Triclinic AgAlGeS4 from first principles

AgAlGeS4 was derived from AgAlGeS4 (I-4) by rearranging the Al and Ag atoms into a pattern of space group P1.

r2SCAN: meta-GGA DFT (VASP), gave the structure
HSE06: hybrid DFT (VASP), at the r2SCAN geometry

Computing times, on virtual CPUs of a shared Intel Xeon server
Method | k-points | One run
r2SCAN (VASP) | 3×3×3 | 5 min on 6 CPUs
mBJ (VASP) | 3×3×3 | 6.7 min on 2 CPUs
TASK (VASP) | 3×3×3 | 6.2 min on 4 CPUs
PBE0 (VASP) | 2×2×2 | 7.7 min on 16 CPUs
HSE06 (VASP) | 2×2×2 | 7.1 min on 16 CPUs
One run is the wall time to compute the 21-atom cell from scratch, at fixed geometry with those k-points, plus any analysis of its bands, orbitals and charges, which differs between methods.

The formation energy's elemental references include the S8 molecule. Optical values are for the mean permittivity over polarisations, from direct transitions, broadened by 0.1 eV or more, and lack excitons, local fields and phonons. They have a k-mesh of their own (4×4×4), which can leave them a few per cent off. For HSE06 they come from the transitions of r2SCAN, all moved by the difference between the direct gaps, which can jump by a few tenths of an eV where that gap changes its k-point or its bands. The onset of absorption is not the band gap. In tests on known crystals, it was typically 23% too low in PBEsol and 8% too low in r2SCAN, but 9% too high with the hybrid HSE06.

The crystal is triclinic (P1). Its primitive cell in fractional coordinates:
a, b, c = 6.39, 6.404, 12.633 Å; α, β, γ = 100.36°, 79.38°, 74.33°
Al 0.5228 0.5065 0.9973
Al 0.8227 0.1554 0.3353
Al 0.0043 0.0135 0.0063
Ag 0.1621 0.8376 0.6607
Ag 0.3528 0.6618 0.3395
Ag 0.6402 0.3561 0.6509
S 0.1321 0.6351 0.0096
S 0.4647 0.2543 0.3321
S 0.7476 0.9637 0.6885
S 0.0296 0.2234 0.1695
S 0.4172 0.878 0.5007
S 0.7 0.5614 0.8427
S 0.9576 0.7794 0.3172
S 0.2361 0.4316 0.6592
S 0.6305 0.1345 0.0033
S 0.5611 0.7138 0.1515
S 0.9091 0.3447 0.4757
S 0.2064 0.0612 0.8572
Ge 0.9088 0.5947 0.1659
Ge 0.2674 0.2226 0.4989
Ge 0.577 0.9208 0.8378

Band gap (eV): r2SCAN gives 0.48, HSE06 gives 1.21
Formation energy (eV/atom): r2SCAN gives −0.603
Volume per atom (Å³): r2SCAN gives 22.60
Onset of strong absorption (10 per μm), in eV: r2SCAN gives 2.81, HSE06 gives 3.43

In r2SCAN the valence edge is mainly S p and Ag d; the conduction edge is mainly S p and Ge s. PBE0 typically makes a semiconductor's gap 0.5 eV too wide. The hybrid PBE0 in the program VASP disagrees on the band gap, giving 1.92 eV. PBEsol in the program VASP disagrees on the band gap, giving 0.15 eV.

At 0 K, the machine-learned potential PET-MAD-S 1.6 finds no imaginary vibration at the zone centre. In r2SCAN another ordering, of space group I-4, lies 96 meV/atom lower.